Relaxed structures: TiRuAgAl

One point defect at a time was put into TiRuAgAl: Ag-on-Ti antisite; Ru-on-Ag antisite. The perfect cell has 36 atoms. Its lattice was held, and the atoms relaxed.

TiRuAgAl (I-4m2), relaxed in r2SCAN+SOC:
{"group": "I-4m2", "cell": {"a": 3.749, "c": 8.586}, "sites": [["Ag", "2d", 0, 0.5, 0.75], ["Al", "2c", 0, 0.5, 0.25], ["Ru", "2b", 0, 0, 0.5], ["Ti", "2a", 0, 0, 0]]}

A neutral Ag-on-Ti antisite in TiRuAgAl (I-4m2), 36-atom cell, relaxed in r2SCAN:
{"group": "I-4m2", "cell": {"a": 11.244, "c": 8.589}, "sites": [["Ag", "2a", 0, 0, 0], ["Ag", "2d", 0, 0.5, 0.75], ["Ag", "8h", 0.1634, 0.3366, 0.25], ["Ag", "8i", 0, 0.1698, 0.7537], ["Al", "2c", 0, 0.5, 0.25], ["Al", "8h", 0.1689, 0.3311, 0.75], ["Al", "8i", 0, 0.1634, 0.236], ["Ru", "2b", 0, 0, 0.5], ["Ru", "8g", 0.1792, 0.1792, 0], ["Ru", "8i", 0, 0.3327, 0.5015], ["Ti", "8g", 0.1638, 0.1638, 0.5], ["Ti", "8i", 0, 0.3355, 0.9984]]}

A neutral Ag-on-Ti antisite in TiRuAgAl (I-4m2), 36-atom cell, relaxed in PBEsol:
{"group": "I-4m2", "cell": {"a": 11.202, "c": 8.51}, "sites": [["Ag", "2a", 0, 0, 0], ["Ag", "2d", 0, 0.5, 0.75], ["Ag", "8h", 0.1637, 0.3363, 0.25], ["Ag", "8i", 0, 0.1703, 0.7532], ["Al", "2c", 0, 0.5, 0.25], ["Al", "8h", 0.1689, 0.3311, 0.75], ["Al", "8i", 0, 0.1628, 0.2359], ["Ru", "2b", 0, 0, 0.5], ["Ru", "8g", 0.178, 0.178, 0], ["Ru", "8i", 0, 0.3328, 0.5012], ["Ti", "8g", 0.1639, 0.1639, 0.5], ["Ti", "8i", 0, 0.3359, 0.9987]]}

A neutral Ag-on-Ti antisite in TiRuAgAl (I-4m2), 36-atom cell, relaxed in r2SCAN+SOC:
{"group": "I-4m2", "cell": {"a": 11.246, "c": 8.586}, "sites": [["Ag", "2a", 0, 0, 0], ["Ag", "2d", 0, 0.5, 0.75], ["Ag", "8h", 0.1634, 0.3366, 0.25], ["Ag", "8i", 0, 0.1698, 0.7537], ["Al", "2c", 0, 0.5, 0.25], ["Al", "8h", 0.1689, 0.3311, 0.75], ["Al", "8i", 0, 0.1634, 0.236], ["Ru", "2b", 0, 0, 0.5], ["Ru", "8g", 0.1792, 0.1792, 0], ["Ru", "8i", 0, 0.3328, 0.5015], ["Ti", "8g", 0.1638, 0.1638, 0.5], ["Ti", "8i", 0, 0.3355, 0.9984]]}

A neutral Ru-on-Ag antisite in TiRuAgAl (I-4m2), 36-atom cell, relaxed in r2SCAN:
{"group": "I-4m2", "cell": {"a": 11.244, "c": 8.589}, "sites": [["Ag", "8h", 0.168, 0.668, 0.25], ["Ag", "8i", 0, 0.1656, 0.7504], ["Al", "2c", 0, 0.5, 0.25], ["Al", "8h", 0.1617, 0.3383, 0.75], ["Al", "8i", 0, 0.1677, 0.2453], ["Ru", "2b", 0, 0, 0.5], ["Ru", "2d", 0, 0.5, 0.75], ["Ru", "8g", 0.166, 0.166, 0], ["Ru", "8i", 0, 0.3256, 0.4956], ["Ti", "2a", 0, 0, 0], ["Ti", "8g", 0.1685, 0.1685, 0.5], ["Ti", "8i", 0, 0.3455, 0.9941]]}

A neutral Ru-on-Ag antisite in TiRuAgAl (I-4m2), 36-atom cell, relaxed in PBEsol:
{"group": "I-4m2", "cell": {"a": 11.202, "c": 8.51}, "sites": [["Ag", "8h", 0.1679, 0.3321, 0.25], ["Ag", "8i", 0, 0.1658, 0.7505], ["Al", "2c", 0, 0.5, 0.25], ["Al", "8h", 0.1621, 0.3379, 0.75], ["Al", "8i", 0, 0.1677, 0.2453], ["Ru", "2b", 0, 0, 0.5], ["Ru", "2d", 0, 0.5, 0.75], ["Ru", "8g", 0.1662, 0.1662, 0], ["Ru", "8i", 0, 0.3267, 0.4959], ["Ti", "2a", 0, 0, 0], ["Ti", "8g", 0.1681, 0.1681, 0.5], ["Ti", "8i", 0, 0.3448, 0.9943]]}

A neutral Ru-on-Ag antisite in TiRuAgAl (I-4m2), 36-atom cell, relaxed in r2SCAN+SOC:
{"group": "I-4m2", "cell": {"a": 11.246, "c": 8.586}, "sites": [["Ag", "8h", 0.168, 0.332, 0.25], ["Ag", "8i", 0, 0.1656, 0.7504], ["Al", "2c", 0, 0.5, 0.25], ["Al", "8h", 0.1617, 0.3383, 0.75], ["Al", "8i", 0, 0.1677, 0.2453], ["Ru", "2b", 0, 0, 0.5], ["Ru", "2d", 0, 0.5, 0.75], ["Ru", "8g", 0.166, 0.166, 0], ["Ru", "8i", 0, 0.3257, 0.4956], ["Ti", "2a", 0, 0, 0], ["Ti", "8g", 0.1684, 0.1684, 0.5], ["Ti", "8i", 0, 0.3454, 0.9941]]}
